Relaxed structures: Ba2InSbP

In Ba2InSbP at 0.5 GPa, every Sb atom was replaced by As or Bi. Each began in the structure of Ba2InSbP, and the atoms and the lattice relaxed at 0.5 GPa within its symmetry.

Ba2InAsP (P21/m), at 0.5 GPa, relaxed in r2SCAN (VASP):
{"group": "P2_1/m", "cell": {"a": 7.99, "b": 4.413, "c": 9.899, "beta": 109.88}, "sites": [["As", "2e", 0.3163, 0.25, 0.7236], ["Ba", "2e", 0.1368, 0.75, 0.3861], ["Ba", "2e", 0.2507, 0.75, 0.9764], ["In", "2e", 0.4931, 0.25, 0.3214], ["P", "2e", 0.167, 0.25, 0.1748]]}

Ba2InAsP (P21/m), at 0.5 GPa, relaxed in PBEsol (VASP):
{"group": "P2_1/m", "cell": {"a": 7.914, "b": 4.358, "c": 9.569, "beta": 109.82}, "sites": [["As", "2e", 0.3192, 0.25, 0.7186], ["Ba", "2e", 0.1298, 0.75, 0.3878], ["Ba", "2e", 0.2558, 0.75, 0.976], ["In", "2e", 0.4859, 0.25, 0.3293], ["P", "2e", 0.16, 0.25, 0.1715]]}

Ba2InBiP (P21/m), at 0.5 GPa, relaxed in r2SCAN (VASP):
{"group": "P2_1/m", "cell": {"a": 8.236, "b": 4.653, "c": 10.231, "beta": 110.44}, "sites": [["Ba", "2e", 0.1585, 0.75, 0.3843], ["Ba", "2e", 0.2397, 0.75, 0.9866], ["Bi", "2e", 0.3092, 0.25, 0.7199], ["In", "2e", 0.4812, 0.25, 0.3174], ["P", "2e", 0.1639, 0.25, 0.1736]]}

Ba2InBiP (P21/m), at 0.5 GPa, relaxed in PBEsol (VASP):
{"group": "P2_1/m", "cell": {"a": 8.14, "b": 4.591, "c": 9.924, "beta": 110.18}, "sites": [["Ba", "2e", 0.1513, 0.75, 0.3847], ["Ba", "2e", 0.2434, 0.75, 0.9863], ["Bi", "2e", 0.3131, 0.25, 0.7167], ["In", "2e", 0.4749, 0.25, 0.3259], ["P", "2e", 0.1575, 0.25, 0.171]]}
